Relaxed structures: CrP

Films of CrP with (100) faces were cut to different thicknesses. Each has the bulk's composition, and bare surfaces. The in-plane lattice was held at the bulk's, and all atoms relaxed.

CrP (I41md), relaxed in PBEsol:
{"group": "I4_1md", "cell": {"a": 3.009, "c": 10.51}, "sites": [["Cr", "4a", 0, 0, 0.0003], ["P", "4a", 0, 0, 0.5839]]}

The (100) surface of CrP (I41md), 6.0 Å film, spin-polarized, relaxed in PBEsol (doubtful):
16
Lattice="10.5103 0 0 0 3.0094 0 0 0 17.5141" pbc="T T F"
P 1.215 1.505 6.361
P 3.338 0 6.468
Cr 7.655 0 6.532
Cr 5.128 1.505 6.691
P 8.86 1.505 7.782
Cr 0.142 0 7.888
P 6.041 0 8.062
Cr 2.693 1.505 8.172
Cr 7.949 0 9.342
P 0.786 1.505 9.453
Cr 5.397 1.505 9.626
P 3.605 0 9.732
Cr 10.383 0 10.823
Cr 2.399 1.505 10.982
P 8.593 1.505 11.046
P 6.47 0 11.153

The (100) surface of CrP (I41md), 7.5 Å film, spin-polarized, relaxed in PBEsol (doubtful):
20
Lattice="10.5103 0 0 0 3.0094 0 0 0 19.0188" pbc="T T F"
P 3.344 0 6.342
P 1.044 1.505 6.338
Cr 7.834 0 6.574
Cr 5.085 1.505 6.691
Cr 0.144 0 7.967
P 6.109 0 8.02
Cr 2.626 1.505 8.023
P 8.872 1.505 7.957
P 3.5 0 9.509
Cr 7.953 0 9.509
P 0.891 1.505 9.509
Cr 5.218 1.505 9.509
P 6.109 0 10.999
Cr 2.626 1.505 10.996
Cr 0.144 0 11.052
P 8.872 1.505 11.062
Cr 5.085 1.505 12.328
Cr 7.834 0 12.444
P 3.344 0 12.676
P 1.044 1.505 12.681

The (100) surface of CrP (I41md), 9.0 Å film, spin-polarized, relaxed in PBEsol (doubtful):
24
Lattice="10.5103 0 0 0 3.0094 0 0 0 20.5235" pbc="T T F"
P 3.303 0 6.381
P 1.064 1.505 6.374
Cr 7.824 0 6.517
Cr 5.065 1.505 6.667
P 8.88 1.505 7.898
Cr 0.151 0 7.999
P 6.109 0 7.977
Cr 2.63 1.505 8.079
Cr 7.921 0 9.46
Cr 5.247 1.505 9.498
P 3.513 0 9.567
P 0.9 1.505 9.562
P 6.155 0 10.961
Cr 10.502 0 11.026
P 8.768 1.505 10.956
Cr 2.666 1.505 11.064
Cr 7.885 0 12.444
P 0.854 1.505 12.546
Cr 5.406 1.505 12.525
P 3.625 0 12.625
Cr 10.32 0 13.856
Cr 2.569 1.505 14.007
P 6.319 0 14.149
P 8.558 1.505 14.143

The (100) surface of CrP (I41md), 10.5 Å film, spin-polarized, relaxed in PBEsol (doubtful):
28
Lattice="10.5103 0 0 0 3.0094 0 0 0 22.0282" pbc="T T F"
P 3.324 0 6.366
P 1.035 1.505 6.374
Cr 7.814 0 6.525
Cr 5.086 1.505 6.673
P 8.858 1.505 7.914
Cr 0.122 0 7.989
P 6.112 0 7.997
Cr 2.628 1.505 8.054
P 3.535 0 9.516
Cr 7.911 0 9.498
P 0.887 1.505 9.539
Cr 5.274 1.505 9.527
P 6.17 0 11.014
Cr 10.489 0 11.014
Cr 2.679 1.505 11.014
P 8.749 1.505 11.014
P 3.535 0 12.512
Cr 7.911 0 12.53
P 0.887 1.505 12.489
Cr 5.274 1.505 12.501
Cr 0.122 0 14.039
P 6.112 0 14.031
Cr 2.628 1.505 13.974
P 8.858 1.505 14.114
Cr 5.086 1.505 15.355
Cr 7.814 0 15.503
P 3.324 0 15.663
P 1.035 1.505 15.654
